Relaxed structures: ScTi5N6

In ScTi5N6, one N atom in 24 (site 2 of 2) was replaced by C or S. All runs used one cell of 48 atoms, in which the atoms and the lattice relaxed.

C substituting for N (site 2 of 2) in ScTi5N6 (C2/m), 1 in 24, relaxed in r2SCAN:
48
Lattice="4.3637 4.5324 -4.9406 4.3632 -4.5358 -4.9441 -6.1069 -4.5363 -4.9374" pbc="T T T"
Sc 2.618 -4.538 -14.816
Ti 1.753 -3.033 -12.354
N -0.01 -6.072 -11.141
N 2.641 -4.534 -11.128
N -0.011 -3.004 -11.143
N 2.606 -1.538 -11.139
Sc 0.873 -4.541 -9.878
Ti -1.744 -3.027 -9.876
Ti 3.497 -3.027 -9.881
Ti 0.884 -1.515 -9.895
Ti 6.127 -1.509 -9.895
Sc 3.494 -0.003 -9.876
N -0.863 -7.529 -8.625
N 1.754 -6.076 -8.614
N -0.903 -4.545 -8.641
N 1.763 -3.006 -8.628
N -0.86 -1.542 -8.624
N 4.387 -1.539 -8.625
N 1.718 -0.001 -8.641
N 6.956 -0.009 -8.634
Ti -0.021 -6.047 -7.404
Ti -2.612 -4.54 -7.41
Ti 2.62 -4.54 -7.414
Ti 0.004 -3.029 -7.411
Ti 5.237 -3.023 -7.413
Ti -2.623 -1.515 -7.398
Ti 2.588 -1.511 -7.395
Ti 0.012 -0.03 -7.401
Ti 5.247 -0.009 -7.414
Ti 2.615 1.506 -7.407
N -4.335 -4.536 -6.183
N 0.901 -4.546 -6.188
N -1.764 -3.008 -6.198
N 3.484 -3.005 -6.208
C 0.858 -1.541 -6.201
N 3.524 0.005 -6.191
N 0.86 1.542 -6.201
N 3.483 3 -6.203
Ti 1.738 -3.008 -4.957
Ti -0.851 -1.511 -4.966
Ti 4.362 -1.506 -4.962
Ti -3.498 -3.023 -4.933
Sc 1.751 0.01 -4.928
N 0.011 -3.002 -3.672
N 2.636 -1.537 -3.672
N -0.03 0.002 -3.688
N 2.634 1.541 -3.673
Ti 0.86 -1.507 -2.465

C substituting for N (site 2 of 2) in ScTi5N6 (C2/m), 1 in 24, relaxed in PBEsol:
48
Lattice="4.333 4.5013 -4.9065 4.333 -4.504 -4.909 -6.0645 -4.504 -4.9027" pbc="T T T"
Sc 2.6 -4.506 -14.715
Ti 1.74 -3.013 -12.267
N -0.011 -6.03 -11.063
N -0.011 -2.981 -11.065
N 2.587 -1.527 -11.061
N 2.625 -4.502 -11.049
Sc 0.867 -4.508 -9.81
Ti -1.732 -3.005 -9.808
Ti 3.472 -3.005 -9.813
Ti 0.873 -1.504 -9.82
Ti 6.08 -1.5 -9.822
Sc 3.469 -0.002 -9.809
N -0.856 -7.476 -8.564
N 1.742 -6.033 -8.554
N -0.897 -4.511 -8.58
N 1.751 -2.983 -8.567
N -0.854 -1.53 -8.564
N 4.355 -1.528 -8.565
N 1.706 0 -8.58
N 6.907 -0.008 -8.574
Ti -0.015 -6.001 -7.354
Ti -2.596 -4.506 -7.358
Ti 2.6 -4.507 -7.361
Ti 0.002 -3.011 -7.36
Ti 5.201 -3.005 -7.361
Ti 0.007 -0.021 -7.351
Ti 5.207 -0.007 -7.362
Ti 2.597 1.494 -7.355
Ti -2.599 -1.5 -7.349
Ti 2.579 -1.497 -7.348
N -1.751 -2.985 -6.154
N 3.458 -2.983 -6.163
C 0.852 -1.53 -6.157
N 0.854 1.531 -6.158
N 3.457 2.978 -6.161
N -4.304 -4.504 -6.14
N 0.895 -4.512 -6.144
N 3.499 0.004 -6.147
Ti -3.473 -3.002 -4.9
Ti 1.728 -2.992 -4.919
Ti -0.852 -1.5 -4.923
Ti 4.329 -1.497 -4.921
Sc 1.74 0.011 -4.895
N -0.03 0.002 -3.663
N 0.012 -2.98 -3.648
N 2.617 -1.527 -3.648
N 2.616 1.531 -3.648
Ti 0.86 -1.494 -2.45

S substituting for N (site 2 of 2) in ScTi5N6 (C2/m), 1 in 24, relaxed in r2SCAN:
48
Lattice="4.3944 4.5648 -4.9815 4.3967 -4.5644 -4.9791 -6.1511 -4.5618 -4.973" pbc="T T T"
Ti 1.735 -3.033 -12.427
N -0.013 -6.113 -11.233
N 2.67 -4.556 -11.202
N -0.009 -3.012 -11.22
N 2.618 -1.544 -11.223
Sc 0.882 -4.565 -9.985
Ti 3.507 -3.044 -9.981
Ti -1.761 -6.089 -9.898
Ti 0.857 -1.517 -9.901
Ti 6.12 -1.517 -9.929
N -0.891 -7.556 -8.718
N 1.72 -6.098 -8.667
N -0.932 -4.599 -8.74
N 1.776 -3.026 -8.695
N -0.872 -1.542 -8.698
N 4.451 -1.536 -8.725
N 1.736 0.012 -8.707
N 7.042 -0.031 -8.676
Ti -0.123 -3.202 -7.584
Ti 2.826 -1.517 -7.566
Ti 0.053 -6.082 -7.484
Ti 2.622 -4.549 -7.463
Ti 5.269 -3.049 -7.46
Ti -2.599 -1.506 -7.492
Ti 5.264 0.011 -7.456
Ti -0.078 0.189 -7.548
Ti 2.633 1.518 -7.473
Ti -2.66 -4.591 -7.443
S 0.848 -1.564 -6.269
N 3.501 3.016 -6.257
N -4.359 -4.568 -6.225
N 0.909 -4.568 -6.232
N -1.785 -3.028 -6.248
N 3.515 -3.022 -6.245
N 3.552 -0.002 -6.241
N 0.867 1.561 -6.244
Sc -0.872 -4.552 -4.996
Ti -3.501 -3.047 -5.012
Ti 4.406 1.526 -5.029
Sc 1.823 0.108 -4.908
Ti 1.849 -3.159 -4.848
Ti -1 -1.509 -4.795
N 0.019 -3.025 -3.686
N 2.64 -1.541 -3.705
N -0.026 0.011 -3.706
N 2.682 1.566 -3.685
Ti 0.92 -1.519 -2.499
Sc 0.012 -0.015 -0.03

S substituting for N (site 2 of 2) in ScTi5N6 (C2/m), 1 in 24, relaxed in PBEsol:
48
Lattice="4.3618 4.5318 -4.9443 4.363 -4.5318 -4.9432 -6.1061 -4.5304 -4.9379" pbc="T T T"
Ti 1.725 -3.016 -12.337
N -0.013 -6.07 -11.151
N 2.65 -4.525 -11.12
N -0.01 -2.992 -11.14
N 2.598 -1.534 -11.141
Sc 0.871 -4.532 -9.907
Ti 3.482 -3.023 -9.901
Ti 6.085 -1.508 -9.867
Ti -1.746 -6.047 -9.847
Ti 0.858 -1.507 -9.843
N -0.888 -7.5 -8.657
N -0.929 -4.571 -8.679
N 4.422 -1.528 -8.661
N 1.707 -6.057 -8.601
N 1.76 -3.002 -8.63
N -0.862 -1.534 -8.63
N 1.721 0.008 -8.642
N 6.99 -0.033 -8.61
Ti -0.114 -3.179 -7.529
Ti 2.796 -1.501 -7.513
Ti -0.07 0.179 -7.494
Ti 0.035 -6.037 -7.427
Ti -2.638 -4.556 -7.393
Ti 2.605 -4.515 -7.409
Ti 5.235 -3.032 -7.407
Ti -2.59 -1.495 -7.428
Ti 5.232 0.009 -7.406
Ti 2.615 1.503 -7.416
N -4.328 -4.534 -6.181
N 0.902 -4.534 -6.187
N -1.77 -3.004 -6.202
N 3.484 -3 -6.203
S 0.842 -1.555 -6.224
N 3.523 -0.001 -6.197
N 0.861 1.548 -6.2
N 3.476 2.995 -6.209
Sc -0.866 -4.52 -4.958
Ti -3.482 -3.024 -4.966
Ti 4.372 1.514 -4.981
Sc 1.805 0.102 -4.87
Ti 1.828 -3.133 -4.81
Ti -0.996 -1.498 -4.775
N 0.017 -3.001 -3.662
N 2.621 -1.533 -3.677
N -0.027 0.009 -3.681
N 2.661 1.556 -3.657
Ti 0.897 -1.506 -2.477
Sc 0.011 -0.013 -0.024
